Trigonal Ge3Ga3Sb3Se2S from first principles

This crystal was modelled from GeGaSbSe (P3m1) by replacing 33.3% of the Se by S in an ordered pattern.

Method
Structure relaxed by r2SCAN+D3(BJ) in our DFT code. Relaxed separately: the hybrid HSE06+D3(BJ) (our DFT code) and rVV10 (our DFT code).

Computing times, on virtual CPUs of a shared AMD EPYC server
Method | k-points | One run
r2SCAN+D3(BJ) (our DFT code) | 4×4×3 | 63 s on 1 CPU
r2SCAN+D3(BJ) (VASP) | 4×4×3 | not given
rVV10 (our DFT code) | 4×4×3 | 49 s on 1 CPU
r2SCAN+D3(BJ)-ATM (our DFT code) | 4×4×3 | 35 s on 1 CPU
HSE06+D3(BJ) (our DFT code) | 3×3×2 | 83 s on 2 CPUs
One run is the wall time to compute the 12-atom cell from scratch, at fixed geometry with those k-points, plus any analysis of its bands, orbitals and charges, which differs between methods. Semilocal runs correct the energies, forces and stresses of HSE06+D3(BJ) (our DFT code) for a coarse k-mesh, and a single run's time leaves them out.

Spin-orbit coupling is left out of the properties listed below, though the crystal holds Sb. The formation energy's elemental references include the S8 molecule. HSE06+D3(BJ) (our DFT code): In tests on layered crystals, this functional made a layer's own lattice about 1% too small, and put the layers about 3% too close. The HSE06+D3(BJ) k-mesh is coarse, which can put its gap about 0.05 eV off.

Properties
Property | r2SCAN+D3(BJ) | HSE06+D3(BJ) | rVV10
Band gap (eV) | 0.60 | 0.57 | 0.15
Formation energy (eV/atom) | −0.280 | −0.260 | −0.236
Volume per atom (Å³) | 26.79 | 25.41 | 27.66
Bulk modulus (GPa) | n/a | 36 | 33
Harmonic-mean electron mass (m_e) | 0.198 | 0.129 | n/a
Harmonic-mean hole mass (m_e) | 0.30 | n/a | n/a

In r2SCAN+D3(BJ) the gap is indirect.

Stability
At 0 K, r2SCAN+D3(BJ) finds no imaginary vibration at the zone centre.

Structure
The crystal is trigonal (P31m). Its primitive cell in extended XYZ format, in Å:
12
Lattice="0 6.8057 0 -5.8939 -3.4029 0 0 0 8.0138" pbc="T T T"
Ga -5.854 -3.38 7.946
Ga -3.929 -0.046 7.946
Ga -2.004 3.426 7.946
Ge -5.894 -3.403 2.347
Ge -3.929 0 2.347
Ge -1.965 3.403 2.347
S -3.929 -2.269 7.05
Se -1.965 1.134 6.899
Se 0 4.537 6.899
Sb -5.893 -1.135 3.623
Sb -3.929 2.27 3.623
Sb -1.966 -1.135 3.623

Ga has 1 Ge at 2.42, 1 S at 2.40 and 2 Se at 2.52 Å.